Relaxed structures: CdHgZn2Te4

In CdHgZn2Te4, every Te atom was replaced by S or Se. Each began in the structure of CdHgZn2Te4, and the atoms and the lattice relaxed within its symmetry.

CdHgZn2Te4 (R3m), relaxed in r2SCAN:
{"group": "R3m", "cell": {"a": 4.478, "c": 44.104}, "sites": [["Cd", "3a", 0, 0, 0.1219], ["Hg", "3a", 0, 0, 0.8767], ["Te", "3a", 0, 0, 0.0577], ["Te", "3a", 0, 0, 0.3126], ["Te", "3a", 0, 0, 0.5678], ["Te", "3a", 0, 0, 0.8128], ["Zn", "3a", 0, 0, 0.3727], ["Zn", "3a", 0, 0, 0.6277]]}

CdHgZn2S4 (R3m), relaxed in r2SCAN:
{"group": "R3m", "cell": {"a": 3.972, "c": 39.536}, "sites": [["Cd", "3a", 0, 0, 0.8793], ["Hg", "3a", 0, 0, 0.1235], ["S", "3a", 0, 0, 0.1872], ["S", "3a", 0, 0, 0.43], ["S", "3a", 0, 0, 0.687], ["S", "3a", 0, 0, 0.9434], ["Zn", "3a", 0, 0, 0.3714], ["Zn", "3a", 0, 0, 0.6281]]}

CdHgZn2S4 (R3m), relaxed in PBEsol:
{"group": "R3m", "cell": {"a": 3.946, "c": 39.177}, "sites": [["Cd", "3a", 0, 0, 0.8792], ["Hg", "3a", 0, 0, 0.1235], ["S", "3a", 0, 0, 0.1872], ["S", "3a", 0, 0, 0.4302], ["S", "3a", 0, 0, 0.6871], ["S", "3a", 0, 0, 0.9433], ["Zn", "3a", 0, 0, 0.3714], ["Zn", "3a", 0, 0, 0.6279]]}

CdHgZn2Se4 (R3m), relaxed in PBEsol:
{"group": "R3m", "cell": {"a": 4.141, "c": 40.942}, "sites": [["Cd", "3a", 0, 0, 0.8789], ["Hg", "3a", 0, 0, 0.1234], ["Se", "3a", 0, 0, 0.1874], ["Se", "3a", 0, 0, 0.431], ["Se", "3a", 0, 0, 0.6873], ["Se", "3a", 0, 0, 0.943], ["Zn", "3a", 0, 0, 0.3716], ["Zn", "3a", 0, 0, 0.6276]]}
